Relaxed structures: SnO

The crystal structure of SnO was changed from Cmc21 to P4/nmm, wurtzite or Pmn21. The composition was held, and the atoms and the lattice relaxed within each structure's symmetry.

SnO (Cmc21), unstable to distortion according to a learned potential, relaxed in rev-vdW-DF2 (VASP):
{"group": "Cmc2_1", "cell": {"a": 4.6, "b": 5.15, "c": 12.126}, "sites": [["O", "4a", 0, 0.0218, 0.8227], ["O", "4a", 0, 0.4716, 0.9481], ["Sn", "4a", 0, 0.0593, 0.0002], ["Sn", "4a", 0, 0.4343, 0.7705]]}

SnO (P63mc), unstable to distortion according to a learned potential, relaxed in rev-vdW-DF2 (VASP):
{"group": "P6_3mc", "cell": {"a": 4.119, "c": 5.482}, "sites": [["O", "2b", "1/3", "2/3", 0.3905], ["Sn", "2b", "1/3", "2/3", 0.9855]]}

SnO (P63mc), unstable to distortion according to a learned potential, relaxed in LDA (SIESTA):
{"group": "P6_3mc", "cell": {"a": 4.09, "c": 5.302}, "sites": [["O", "2b", "1/3", "2/3", 0.3995], ["Sn", "2b", "1/3", "2/3", 0.9765]]}

SnO (Pmn21), relaxed in LDA (SIESTA) (doubtful: it relaxed to a cell whose proportions differ from the given one's by over 8%):
{"group": "Pmn2_1", "cell": {"a": 3.339, "b": 5.858, "c": 3.45}, "sites": [["O", "2a", 0, 0.8729, 0.6807], ["Sn", "2a", 0, 0.2347, 0.5693]]}
